Relaxed structures: AuSbOS

One point defect at a time was put into AuSbOS: S vacancy (3-fold site); S vacancy (2-fold site). The perfect cell has 32 atoms. Its lattice was held, and the atoms relaxed.

AuSbOS (P21), relaxed in HSE06 (VASP):
{"group": "P2_1", "cell": {"a": 5.885, "b": 5.412, "c": 12.05, "beta": 102.36}, "sites": [["Au", "2a", 0.0533, 0.4203, 0.2074], ["Au", "2a", 0.3223, 0.7037, 0.0011], ["O", "2a", 0.3622, 0.4844, 0.5736], ["O", "2a", 0.3829, 0.0146, 0.5668], ["S", "2a", 0.2885, 0.7568, 0.1866], ["S", "2a", 0.2985, 0.7037, 0.8085], ["Sb", "2a", 0.3024, 0.2755, 0.708], ["Sb", "2a", 0.3764, 0.2467, 0.4301]]}

AuSbOS (P21), relaxed in PBEsol (VASP) (doubtful: it relaxed to a cell whose proportions differ from the given one's by over 8%):
{"group": "P2_1", "cell": {"a": 5.635, "b": 5.497, "c": 11.135, "beta": 100.99}, "sites": [["Au", "2a", 0.1621, 0.5524, 0.206], ["Au", "2a", 0.3584, 0.7858, 0.0043], ["O", "2a", 0.2189, 0.9919, 0.547], ["O", "2a", 0.2296, 0.5277, 0.5387], ["S", "2a", 0.119, 0.7381, 0.8143], ["S", "2a", 0.4878, 0.2912, 0.7898], ["Sb", "2a", 0.007, 0.7621, 0.4091], ["Sb", "2a", 0.4298, 0.7451, 0.6772]]}

AuSbOS (P21), relaxed in r2SCAN (VASP):
{"group": "P2_1", "cell": {"a": 5.65, "b": 5.457, "c": 11.941, "beta": 102.36}, "sites": [["Au", "2a", 0.1618, 0.5724, 0.2043], ["Au", "2a", 0.3414, 0.8033, 0.0006], ["O", "2a", 0.1932, 0.9818, 0.5645], ["O", "2a", 0.2179, 0.5131, 0.5652], ["S", "2a", 0.1095, 0.7474, 0.8184], ["S", "2a", 0.491, 0.3002, 0.8059], ["Sb", "2a", 0.0516, 0.7508, 0.4257], ["Sb", "2a", 0.4182, 0.725, 0.6975]]}

A neutral S vacancy (3-fold site) in AuSbOS (P21), 32-atom cell, relaxed in HSE06 (VASP):
31
Lattice="-5.8712 5.4118 0.3999 -5.8712 -5.4118 0.3999 3.3737 0 11.5684" pbc="T T T"
Au -1.658 1.109 0.115
Au -7.627 1.201 0.56
S -0.894 1.014 2.285
S -9.561 -1.416 2.44
S -3.34 -1.364 2.474
Au -5.481 2.607 2.542
S -6.833 0.701 2.663
Au -5.302 -2.588 2.76
Sb -2.957 0.991 3.627
Sb -8.919 0.765 3.98
Sb -0.818 -1.491 4.859
O -1.874 2.293 5.049
O -2.343 -0.256 5.137
O -7.833 2.247 5.278
O -8.328 -0.285 5.611
Sb -6.681 -1.369 5.898
O -0.685 -2.13 6.754
O -0.212 0.563 6.815
Sb -1.984 1.449 6.89
Sb -7.805 1.711 7.242
O -6.32 0.399 7.375
O -7.092 -2.129 7.678
Sb 0.683 -0.573 8.187
Sb -5.928 -0.352 9.324
S -1.168 -1.322 9.636
Au -2.347 -4.644 9.72
Au -2.709 0.359 9.656
S -4.646 -3.874 9.87
S -4.576 1.722 9.902
Au -0.441 -1.207 11.815
Au -6.883 -0.411 12.056

A neutral S vacancy (3-fold site) in AuSbOS (P21), 32-atom cell, relaxed in PBEsol (VASP):
31
Lattice="-5.6336 5.4967 0.1255 -5.6336 -5.4967 0.1255 3.7542 0 10.8498" pbc="T T T"
Au -7.529 1.413 0.173
S -0.924 1.174 2.03
S -8.876 -1.289 2.067
S -6.569 1.049 2.217
S -3.116 -1.259 2.307
Au -5.098 2.849 2.253
Au -5.049 -2.578 2.376
Sb -2.955 1.236 3.496
Sb -8.641 1.089 3.621
Sb -0.77 -1.342 4.337
O -2.103 -2.911 4.743
O -1.882 2.574 4.778
Sb -6.16 -1.243 4.899
O -2.199 0.009 5.019
O -7.773 0.012 5.217
O 0.288 0.241 5.851
O -5.593 3.143 6.062
O -5.444 0.261 6.354
Sb -1.263 1.465 6.437
O -5.794 -2.245 6.604
Sb -6.951 1.653 6.581
Sb 1.157 -0.955 7.315
Sb -5.112 -0.751 8.237
S 1.426 1.348 8.546
S -0.774 -1.571 8.835
Au -2.271 0.153 8.757
S -4.118 1.641 8.781
Au -7.553 0.263 9.032
Au 1.918 1.115 10.776
Au 0.146 -1.319 10.925
Au -6.012 -0.61 10.919

A neutral S vacancy (3-fold site) in AuSbOS (P21), 32-atom cell, relaxed in r2SCAN (VASP):
31
Lattice="-5.6456 5.4573 0.2323 -5.6456 -5.4573 0.2323 3.5715 0 11.5275" pbc="T T T"
Au -3.634 -1.265 0.166
Au -7.402 1.345 0.333
S -9.014 -1.383 2.118
S -0.883 1.041 2.158
Au -5.117 2.633 2.311
S -3.118 -1.373 2.397
S -6.49 0.752 2.364
Au -5.054 -2.645 2.561
Sb -2.858 0.966 3.643
Sb -8.528 0.78 3.775
Sb -0.585 -1.492 4.754
O -1.652 2.3 4.944
O -7.352 2.255 5.014
O -2.14 -0.299 5.091
O -7.898 -0.321 5.356
Sb -6.229 -1.384 5.585
O -0.412 -2.146 6.653
O 0.043 0.544 6.653
Sb -1.717 1.466 6.801
Sb -7.329 1.743 6.991
O -5.847 0.412 7.065
O -6.569 -2.15 7.388
Sb 0.934 -0.6 8.033
Sb -5.419 -0.376 9
S -0.875 -1.413 9.542
Au -2.326 0.339 9.505
Au -2.048 -4.734 9.634
S -4.354 -3.882 9.582
S -4.151 1.795 9.617
Au 1.783 1.179 11.573
Au -6.257 -0.42 11.722
